Relaxed structures: Zr4CoAu

In Zr4CoAu, every Au atom was replaced by Cu, Ag or Hg. Each began in the structure of Zr4CoAu, and the atoms and the lattice relaxed within its symmetry.

Zr4CoCu (I422), held on the lattice of Zr4CoAu, relaxed in PBE (Quantum ESPRESSO):
{"group": "I422", "cell": {"a": 6.668, "c": 5.34}, "sites": [["Co", "2b", 0, 0, 0.5], ["Cu", "2a", 0, 0, 0], ["Zr", "8j", 0.1644, 0.3356, 0.25]]}
